Relaxed structures: Mo6Cr7

In Mo6Cr7, one Mo atom in 24 (8-fold site) was replaced by Hf or Ta. All runs used one cell of 52 atoms, in which the atoms and the lattice relaxed.

Mo6Cr7 (R-3m), relaxed in r2SCAN:
{"group": "R-3m", "cell": {"a": 4.804, "c": 26.284}, "sites": [["Cr", "3a", 0, 0, 0], ["Cr", "18h", 0.0022, 0.5011, 0.4082], ["Mo", "6c", 0, 0, 0.1681], ["Mo", "6c", 0, 0, 0.3513], ["Mo", "6c", 0, 0, 0.4529]]}

Mo6Cr7 (R-3m), relaxed in HSE06:
{"group": "R-3m", "cell": {"a": 4.772, "c": 26.133}, "sites": [["Cr", "3a", 0, 0, 0], ["Cr", "18h", 0.0014, 0.5007, 0.4081], ["Mo", "6c", 0, 0, 0.1684], ["Mo", "6c", 0, 0, 0.3509], ["Mo", "6c", 0, 0, 0.4528]]}

Mo6Cr7 (R-3m), relaxed in HSEsol:
{"group": "R-3m", "cell": {"a": 4.744, "c": 25.935}, "sites": [["Cr", "3a", 0, 0, 0], ["Cr", "18h", 0.0015, 0.5007, 0.4081], ["Mo", "6c", 0, 0, 0.1684], ["Mo", "6c", 0, 0, 0.3511], ["Mo", "6c", 0, 0, 0.4528]]}

Hf substituting for Mo (8-fold site) in Mo6Cr7 (R-3m), 1 in 24, relaxed in r2SCAN:
{"group": "R3m", "cell": {"a": 9.626, "c": 26.378}, "sites": [["Cr", "3a", 0, 0, 0.9997], ["Cr", "9b", 0.0003, 0.5002, 0.0005], ["Cr", "9b", 0.0832, 0.1664, 0.2581], ["Cr", "9b", 0.0835, 0.1671, 0.0749], ["Cr", "9b", 0.164, 0.082, 0.7417], ["Cr", "9b", 0.1675, 0.0838, 0.9253], ["Cr", "18c", 0.0019, 0.2505, 0.5928], ["Cr", "18c", 0.0807, 0.4131, 0.0749], ["Hf", "3a", 0, 0, 0.5415], ["Mo", "3a", 0, 0, 0.1677], ["Mo", "3a", 0, 0, 0.351], ["Mo", "3a", 0, 0, 0.444], ["Mo", "3a", 0, 0, 0.6502], ["Mo", "3a", 0, 0, 0.832], ["Mo", "9b", 0, 0.5, 0.5474], ["Mo", "9b", 0.0034, 0.5017, 0.8324], ["Mo", "9b", 0.1668, 0.3337, 0.9821], ["Mo", "9b", 0.1669, 0.3338, 0.7868], ["Mo", "9b", 0.167, 0.3341, 0.6849], ["Mo", "9b", 0.1686, 0.3371, 0.5017]]}

Hf substituting for Mo (8-fold site) in Mo6Cr7 (R-3m), 1 in 24, relaxed in PBEsol:
{"group": "R3m", "cell": {"a": 9.578, "c": 26.203}, "sites": [["Cr", "3a", 0, 0, 0.5002], ["Cr", "9b", 0.0822, 0.1644, 0.7583], ["Cr", "9b", 0.0836, 0.1672, 0.5748], ["Cr", "9b", 0.166, 0.083, 0.2419], ["Cr", "9b", 0.1667, 0.3335, 0.8329], ["Cr", "9b", 0.1672, 0.0836, 0.4251], ["Cr", "18c", 0.0011, 0.2533, 0.0917], ["Cr", "18c", 0.084, 0.4154, 0.5738], ["Hf", "3a", 0, 0, 0.9579], ["Mo", "3a", 0, 0, 0.0553], ["Mo", "3a", 0, 0, 0.149], ["Mo", "3a", 0, 0, 0.3323], ["Mo", "3a", 0, 0, 0.668], ["Mo", "3a", 0, 0, 0.8498], ["Mo", "9b", 0.0001, 0.5, 0.9528], ["Mo", "9b", 0.0003, 0.5001, 0.8513], ["Mo", "9b", 0.0005, 0.5003, 0.0467], ["Mo", "9b", 0.0007, 0.5003, 0.1484], ["Mo", "9b", 0.0036, 0.5018, 0.3317], ["Mo", "9b", 0.1682, 0.3365, 0.0009]]}

Hf substituting for Mo (8-fold site) in Mo6Cr7 (R-3m), 1 in 24, relaxed in HSE06:
{"group": "R3m", "cell": {"a": 9.558, "c": 26.282}, "sites": [["Cr", "3a", 0, 0, 0.5009], ["Cr", "9b", 0.0807, 0.1614, 0.7586], ["Cr", "9b", 0.0846, 0.1693, 0.5748], ["Cr", "9b", 0.1657, 0.0829, 0.4251], ["Cr", "9b", 0.1671, 0.3343, 0.8325], ["Cr", "9b", 0.1682, 0.0841, 0.2421], ["Cr", "18c", 0.0001, 0.2548, 0.0918], ["Cr", "18c", 0.0868, 0.4192, 0.5738], ["Hf", "3a", 0, 0, 0.9602], ["Mo", "3a", 0, 0, 0.0578], ["Mo", "3a", 0, 0, 0.1494], ["Mo", "3a", 0, 0, 0.3325], ["Mo", "3a", 0, 0, 0.668], ["Mo", "3a", 0, 0, 0.8495], ["Mo", "9b", 0.0001, 0.5, 0.0459], ["Mo", "9b", 0.0003, 0.5002, 0.8508], ["Mo", "9b", 0.0017, 0.5009, 0.1492], ["Mo", "9b", 0.0048, 0.5024, 0.3313], ["Mo", "9b", 0.1668, 0.3336, 0.2846], ["Mo", "9b", 0.1693, 0.3386, 0.0011]]}

Hf substituting for Mo (8-fold site) in Mo6Cr7 (R-3m), 1 in 24, relaxed in HSEsol:
{"group": "R3m", "cell": {"a": 9.496, "c": 26.095}, "sites": [["Cr", "3a", 0, 0, 0.0009], ["Cr", "9b", 0.0809, 0.1618, 0.2586], ["Cr", "9b", 0.0846, 0.1692, 0.0747], ["Cr", "9b", 0.1658, 0.0829, 0.9253], ["Cr", "9b", 0.1671, 0.3342, 0.3325], ["Cr", "9b", 0.1681, 0.0841, 0.742], ["Cr", "18c", 0.0002, 0.2546, 0.5919], ["Cr", "18c", 0.0868, 0.4191, 0.0737], ["Hf", "3a", 0, 0, 0.46], ["Mo", "3a", 0, 0, 0.168], ["Mo", "3a", 0, 0, 0.3495], ["Mo", "3a", 0, 0, 0.5575], ["Mo", "3a", 0, 0, 0.6493], ["Mo", "3a", 0, 0, 0.8324], ["Mo", "9b", 0.0003, 0.5002, 0.546], ["Mo", "9b", 0.0004, 0.5002, 0.3511], ["Mo", "9b", 0.0017, 0.5008, 0.649], ["Mo", "9b", 0.0047, 0.5024, 0.8313], ["Mo", "9b", 0.1668, 0.3335, 0.7847], ["Mo", "9b", 0.1692, 0.3383, 0.5012]]}

Ta substituting for Mo (8-fold site) in Mo6Cr7 (R-3m), 1 in 24, relaxed in r2SCAN:
{"group": "R3m", "cell": {"a": 9.615, "c": 26.342}, "sites": [["Cr", "3a", 0, 0, 0.5003], ["Cr", "9b", 0, 0.5, 0.4997], ["Cr", "9b", 0.0822, 0.1643, 0.7582], ["Cr", "9b", 0.0838, 0.1677, 0.5749], ["Cr", "9b", 0.1663, 0.0831, 0.2417], ["Cr", "9b", 0.167, 0.0835, 0.425], ["Cr", "18c", 0.001, 0.2531, 0.0919], ["Cr", "18c", 0.0849, 0.4166, 0.5743], ["Mo", "3a", 0, 0, 0.0532], ["Mo", "3a", 0, 0, 0.1484], ["Mo", "3a", 0, 0, 0.332], ["Mo", "3a", 0, 0, 0.6681], ["Mo", "3a", 0, 0, 0.85], ["Mo", "9b", 0, 0.5, 0.9526], ["Mo", "9b", 0.0002, 0.5001, 0.8515], ["Mo", "9b", 0.0004, 0.5002, 0.0465], ["Mo", "9b", 0.0004, 0.5002, 0.3317], ["Mo", "9b", 0.0006, 0.5003, 0.1486], ["Mo", "9b", 0.167, 0.334, 0.0011], ["Ta", "3a", 0, 0, 0.9566]]}

Ta substituting for Mo (8-fold site) in Mo6Cr7 (R-3m), 1 in 24, relaxed in PBEsol:
{"group": "R3m", "cell": {"a": 9.568, "c": 26.168}, "sites": [["Cr", "3a", 0, 0, 0.5003], ["Cr", "9b", 0.0001, 0.5, 0.4997], ["Cr", "9b", 0.0823, 0.1646, 0.7582], ["Cr", "9b", 0.0838, 0.1675, 0.5749], ["Cr", "9b", 0.1659, 0.083, 0.2417], ["Cr", "9b", 0.1672, 0.0836, 0.425], ["Cr", "18c", 0.0012, 0.2528, 0.0918], ["Cr", "18c", 0.0843, 0.416, 0.5743], ["Mo", "3a", 0, 0, 0.0527], ["Mo", "3a", 0, 0, 0.1485], ["Mo", "3a", 0, 0, 0.3321], ["Mo", "3a", 0, 0, 0.6681], ["Mo", "3a", 0, 0, 0.8502], ["Mo", "9b", 0.0001, 0.5, 0.8515], ["Mo", "9b", 0.0001, 0.5001, 0.9528], ["Mo", "9b", 0.0004, 0.5002, 0.0467], ["Mo", "9b", 0.0004, 0.5002, 0.1486], ["Mo", "9b", 0.0006, 0.5003, 0.3317], ["Mo", "9b", 0.167, 0.3339, 0.001], ["Ta", "3a", 0, 0, 0.9561]]}

Ta substituting for Mo (8-fold site) in Mo6Cr7 (R-3m), 1 in 24, relaxed in HSE06:
{"group": "R3m", "cell": {"a": 9.545, "c": 26.247}, "sites": [["Cr", "3a", 0, 0, 0.5005], ["Cr", "9b", 0.0807, 0.1615, 0.7583], ["Cr", "9b", 0.0842, 0.1684, 0.5748], ["Cr", "9b", 0.1658, 0.0829, 0.4251], ["Cr", "9b", 0.1668, 0.3337, 0.8329], ["Cr", "9b", 0.1691, 0.0846, 0.2418], ["Cr", "18c", 0.0787, 0.412, 0.7586], ["Cr", "18c", 0.0878, 0.4189, 0.5743], ["Mo", "3a", 0, 0, 0.0553], ["Mo", "3a", 0, 0, 0.1485], ["Mo", "3a", 0, 0, 0.3319], ["Mo", "3a", 0, 0, 0.6682], ["Mo", "3a", 0, 0, 0.8488], ["Mo", "9b", 0.0006, 0.5003, 0.0456], ["Mo", "9b", 0.0009, 0.5004, 0.8514], ["Mo", "9b", 0.0016, 0.5008, 0.1494], ["Mo", "9b", 0.1669, 0.3337, 0.2847], ["Mo", "9b", 0.1669, 0.3339, 0.6649], ["Mo", "9b", 0.1681, 0.3361, 0.0014], ["Ta", "3a", 0, 0, 0.9584]]}

Ta substituting for Mo (8-fold site) in Mo6Cr7 (R-3m), 1 in 24, relaxed in HSEsol:
{"group": "R3m", "cell": {"a": 9.484, "c": 26.059}, "sites": [["Cr", "3a", 0, 0, 0.9994], ["Cr", "9b", 0.0002, 0.5001, 0.0005], ["Cr", "9b", 0.0829, 0.1659, 0.0748], ["Cr", "9b", 0.0844, 0.1688, 0.2583], ["Cr", "9b", 0.1619, 0.081, 0.7417], ["Cr", "9b", 0.1685, 0.0842, 0.9254], ["Cr", "18c", 0.002, 0.2477, 0.5925], ["Cr", "18c", 0.0791, 0.4124, 0.0746], ["Mo", "3a", 0, 0, 0.1682], ["Mo", "3a", 0, 0, 0.3515], ["Mo", "3a", 0, 0, 0.4449], ["Mo", "3a", 0, 0, 0.6511], ["Mo", "3a", 0, 0, 0.8319], ["Mo", "9b", 0.0002, 0.5001, 0.1685], ["Mo", "9b", 0.0004, 0.5002, 0.5485], ["Mo", "9b", 0.0026, 0.5013, 0.8319], ["Mo", "9b", 0.167, 0.3341, 0.7876], ["Mo", "9b", 0.1671, 0.3343, 0.9817], ["Mo", "9b", 0.1674, 0.3348, 0.6842], ["Ta", "3a", 0, 0, 0.5417]]}
